Relaxed structures: FeIr2Rh

Films of FeIr2Rh with (110) faces were cut to different thicknesses. Each has the bulk's composition, and bare surfaces. Indices refer to the conventional cell of the ordered crystal (Pmm2). The in-plane lattice was held at the bulk's, and all atoms relaxed.

The (110) surface of FeIr2Rh (Pmm2), 4.3 Å film, spin-polarized, not the ground state, relaxed in PBEsol:
8
Lattice="5.3015 0 0 0 4.5958 0 0 0 15.1745" pbc="T T F"
Rh 4.005 0.772 6.512
Ir 2.636 3.032 6.547
Fe 5.296 3.036 6.549
Ir 1.308 0.774 6.565
Ir 2.636 1.496 8.628
Fe 5.296 1.491 8.626
Ir 1.308 3.753 8.61
Rh 4.005 3.755 8.663

The (110) surface of FeIr2Rh (Pmm2), 6.5 Å film, spin-polarized, not the ground state, relaxed in PBEsol:
12
Lattice="5.3015 0 0 0 4.5958 0 0 0 17.3491" pbc="T T F"
Rh 3.991 0.761 6.536
Ir 2.614 3.002 6.546
Ir 1.321 0.741 6.571
Fe 0.003 3.018 6.573
Ir 2.669 1.486 8.675
Fe 5.295 1.486 8.675
Ir 1.283 3.784 8.675
Rh 4.027 3.784 8.675
Ir 1.321 2.232 10.778
Rh 3.991 2.212 10.813
Fe 0.003 4.551 10.776
Ir 2.614 4.567 10.803

The (110) surface of FeIr2Rh (Pmm2), 8.7 Å film, spin-polarized, not the ground state, relaxed in PBEsol:
16
Lattice="5.3015 0 0 0 4.5958 0 0 0 19.5236" pbc="T T F"
Rh 3.995 0.766 6.529
Fe 5.296 3.031 6.53
Ir 1.306 0.764 6.565
Ir 2.618 3.032 6.551
Fe 0.004 1.493 8.677
Ir 2.655 1.48 8.658
Ir 1.297 3.783 8.696
Rh 4.018 3.788 8.694
Ir 1.297 2.23 10.828
Rh 4.018 2.226 10.829
Fe 0.004 4.52 10.847
Ir 2.655 4.534 10.866
Ir 1.306 0.654 12.959
Rh 3.995 0.651 12.995
Ir 2.618 2.982 12.973
Fe 5.296 2.982 12.994
